Monoclinic V2TaC2 from first principles

This crystal was derived from Zr2TaC2 (C2/c) by replacing Zr by V.

Method
Structure relaxed by r2SCAN in a DFT program. Relaxed separately: the hybrid HSE06, PBEsol and the machine-learned potential PET-OMat-S.

Computing times, on virtual CPUs of a shared AMD EPYC server
Method | k-points | One run
r2SCAN | 6×6×6 | 47 s on 1 CPU
PBEsol | 6×6×6 | 40 s on 1 CPU
r2SCAN+D3(BJ)-ATM | 6×6×6 | 69 s on 1 CPU
HSE06 | 6×6×6 | 56 s on 4 CPUs
PET-OMat-S | n/a | under 1 s on 1 CPU
One run is the wall time to compute the 10-atom cell from scratch, at fixed geometry with those k-points, plus any analysis of its bands, orbitals and charges, which differs between methods.

The formation energy's elemental references include diamond-cubic C. HSE06 tends to make a metal's bands too wide and its moments too large, so a GGA is often nearer to measurement. The density of states is a broadened average over interpolated bands, and can be 20% or more from the value at the Fermi level itself.

Properties
Property | Method and value
Formation energy (eV/atom) | r2SCAN gives −0.619, HSE06 gives −0.649, PBEsol gives −0.575, PET-OMat-S gives −0.543
Volume per atom (Å³) | r2SCAN gives 11.13, HSE06 gives 10.96, PBEsol gives 10.93, PET-OMat-S gives 11.30
Bulk modulus (GPa) | r2SCAN gives 237, HSE06 gives 247, PBEsol gives 242, PET-OMat-S gives 233
Density of states at E_F (states/eV per atom) | r2SCAN gives 0.52, HSE06 gives 0.36, PBEsol gives 0.55
Shear modulus (GPa) | r2SCAN gives 131, HSE06 gives 136, PBEsol gives 138, PET-OMat-S gives 125
Debye temperature from elasticity (K) | r2SCAN gives 561, HSE06 gives 571, PBEsol gives 573, PET-OMat-S gives 550

It has no band gap in r2SCAN, and the states at the Fermi level are mainly V d. It has none in HSE06 either.

Stability
At 0 K, PBEsol finds no imaginary vibration at the zone centre.

Structure
{"space_group": "C2/c (No. 15)", "abc_angstrom": [5.212, 8.759, 5.217], "angles": [90, 110.82, 90], "sites": [["C", "8f", 0.2414, 0.0857, 0.0034], ["V", "4e", 0, 0.0666, 0.25], ["V", "4e", 0, 0.7494, 0.25], ["Ta", "4e", 0, 0.4165, 0.25]]}